Relaxed structures: Ti3Hf2C2N3

Biaxial strain was applied to Ti3Hf2C2N3 in the (0001) plane. Positive strain is tensile. The atoms and the rest of the lattice relaxed, so that the only stress is the imposed one.

Ti3Hf2C2N3 (R3m), relaxed in r2SCAN (VASP):
{"group": "R3m", "cell": {"a": 3.125, "c": 37.928}, "sites": [["C", "3a", 0, 0, 0.2987], ["C", "3a", 0, 0, 0.7051], ["Hf", "3a", 0, 0, 0.0021], ["Hf", "3a", 0, 0, 0.5977], ["N", "3a", 0, 0, 0.1028], ["N", "3a", 0, 0, 0.4987], ["N", "3a", 0, 0, 0.8954], ["Ti", "3a", 0, 0, 0.1958], ["Ti", "3a", 0, 0, 0.4028], ["Ti", "3a", 0, 0, 0.8009]]}

Ti3Hf2C2N3 (R3m), -2.4% biaxial strain in the (0001) plane, relaxed in PBE (VASP):
{"group": "R3m", "cell": {"a": 3.058, "c": 38.571}, "sites": [["C", "3a", 0, 0, 0.2989], ["C", "3a", 0, 0, 0.7054], ["Hf", "3a", 0, 0, 0.0021], ["Hf", "3a", 0, 0, 0.5978], ["N", "3a", 0, 0, 0.1027], ["N", "3a", 0, 0, 0.4985], ["N", "3a", 0, 0, 0.895], ["Ti", "3a", 0, 0, 0.1959], ["Ti", "3a", 0, 0, 0.4029], ["Ti", "3a", 0, 0, 0.8009]]}

Ti3Hf2C2N3 (R3m), -2.4% biaxial strain in the (0001) plane, relaxed in r2SCAN (VASP):
{"group": "R3m", "cell": {"a": 3.05, "c": 38.448}, "sites": [["C", "3a", 0, 0, 0.2947], ["C", "3a", 0, 0, 0.7012], ["Hf", "3a", 0, 0, 0.4021], ["Hf", "3a", 0, 0, 0.998], ["N", "3a", 0, 0, 0.1048], ["N", "3a", 0, 0, 0.5014], ["N", "3a", 0, 0, 0.8973], ["Ti", "3a", 0, 0, 0.1991], ["Ti", "3a", 0, 0, 0.5973], ["Ti", "3a", 0, 0, 0.804]]}

Ti3Hf2C2N3 (R3m), -1.2% biaxial strain in the (0001) plane, relaxed in PBE (VASP):
{"group": "R3m", "cell": {"a": 3.096, "c": 38.294}, "sites": [["C", "3a", 0, 0, 0.2988], ["C", "3a", 0, 0, 0.7053], ["Hf", "3a", 0, 0, 0.0021], ["Hf", "3a", 0, 0, 0.5977], ["N", "3a", 0, 0, 0.1027], ["N", "3a", 0, 0, 0.4985], ["N", "3a", 0, 0, 0.8951], ["Ti", "3a", 0, 0, 0.1959], ["Ti", "3a", 0, 0, 0.4029], ["Ti", "3a", 0, 0, 0.8009]]}

Ti3Hf2C2N3 (R3m), -1.2% biaxial strain in the (0001) plane, relaxed in r2SCAN (VASP):
{"group": "R3m", "cell": {"a": 3.088, "c": 38.178}, "sites": [["C", "3a", 0, 0, 0.2948], ["C", "3a", 0, 0, 0.7013], ["Hf", "3a", 0, 0, 0.4022], ["Hf", "3a", 0, 0, 0.998], ["N", "3a", 0, 0, 0.1047], ["N", "3a", 0, 0, 0.5014], ["N", "3a", 0, 0, 0.8973], ["Ti", "3a", 0, 0, 0.1991], ["Ti", "3a", 0, 0, 0.5972], ["Ti", "3a", 0, 0, 0.8041]]}

Ti3Hf2C2N3 (R3m), +1.2% biaxial strain in the (0001) plane, relaxed in PBE (VASP):
{"group": "R3m", "cell": {"a": 3.171, "c": 37.787}, "sites": [["C", "3a", 0, 0, 0.2987], ["C", "3a", 0, 0, 0.7052], ["Hf", "3a", 0, 0, 0.0022], ["Hf", "3a", 0, 0, 0.5976], ["N", "3a", 0, 0, 0.1028], ["N", "3a", 0, 0, 0.4986], ["N", "3a", 0, 0, 0.8952], ["Ti", "3a", 0, 0, 0.1957], ["Ti", "3a", 0, 0, 0.4031], ["Ti", "3a", 0, 0, 0.8009]]}

Ti3Hf2C2N3 (R3m), +1.2% biaxial strain in the (0001) plane, relaxed in r2SCAN (VASP):
{"group": "R3m", "cell": {"a": 3.163, "c": 37.68}, "sites": [["C", "3a", 0, 0, 0.2986], ["C", "3a", 0, 0, 0.705], ["Hf", "3a", 0, 0, 0.0021], ["Hf", "3a", 0, 0, 0.5977], ["N", "3a", 0, 0, 0.1028], ["N", "3a", 0, 0, 0.4987], ["N", "3a", 0, 0, 0.8954], ["Ti", "3a", 0, 0, 0.1958], ["Ti", "3a", 0, 0, 0.4029], ["Ti", "3a", 0, 0, 0.8009]]}

Ti3Hf2C2N3 (R3m), +2.4% biaxial strain in the (0001) plane, relaxed in PBE (VASP):
{"group": "R3m", "cell": {"a": 3.209, "c": 37.549}, "sites": [["C", "3a", 0, 0, 0.2986], ["C", "3a", 0, 0, 0.7051], ["Hf", "3a", 0, 0, 0.0023], ["Hf", "3a", 0, 0, 0.5976], ["N", "3a", 0, 0, 0.1028], ["N", "3a", 0, 0, 0.4986], ["N", "3a", 0, 0, 0.8953], ["Ti", "3a", 0, 0, 0.1956], ["Ti", "3a", 0, 0, 0.4031], ["Ti", "3a", 0, 0, 0.8009]]}

Ti3Hf2C2N3 (R3m), +2.4% biaxial strain in the (0001) plane, relaxed in r2SCAN (VASP):
{"group": "R3m", "cell": {"a": 3.2, "c": 37.452}, "sites": [["C", "3a", 0, 0, 0.2951], ["C", "3a", 0, 0, 0.7015], ["Hf", "3a", 0, 0, 0.4024], ["Hf", "3a", 0, 0, 0.9978], ["N", "3a", 0, 0, 0.1045], ["N", "3a", 0, 0, 0.5013], ["N", "3a", 0, 0, 0.8971], ["Ti", "3a", 0, 0, 0.1991], ["Ti", "3a", 0, 0, 0.597], ["Ti", "3a", 0, 0, 0.8043]]}

Ti3Hf2C2N3 (R3m), +2.4% biaxial strain in the (0001) plane, other dimensions held, relaxed in PBE (VASP):
{"group": "R3m", "cell": {"a": 3.209, "c": 38.033}, "sites": [["C", "3a", 0, 0, 0.2986], ["C", "3a", 0, 0, 0.705], ["Hf", "3a", 0, 0, 0.0022], ["Hf", "3a", 0, 0, 0.5977], ["N", "3a", 0, 0, 0.1028], ["N", "3a", 0, 0, 0.4987], ["N", "3a", 0, 0, 0.8955], ["Ti", "3a", 0, 0, 0.1957], ["Ti", "3a", 0, 0, 0.4029], ["Ti", "3a", 0, 0, 0.8009]]}

Ti3Hf2C2N3 (R3m), +2.4% biaxial strain in the (0001) plane, other dimensions held, relaxed in r2SCAN (VASP):
{"group": "R3m", "cell": {"a": 3.2, "c": 37.926}, "sites": [["C", "3a", 0, 0, 0.2951], ["C", "3a", 0, 0, 0.7015], ["Hf", "3a", 0, 0, 0.4022], ["Hf", "3a", 0, 0, 0.9979], ["N", "3a", 0, 0, 0.1043], ["N", "3a", 0, 0, 0.5012], ["N", "3a", 0, 0, 0.8972], ["Ti", "3a", 0, 0, 0.1991], ["Ti", "3a", 0, 0, 0.5972], ["Ti", "3a", 0, 0, 0.8043]]}
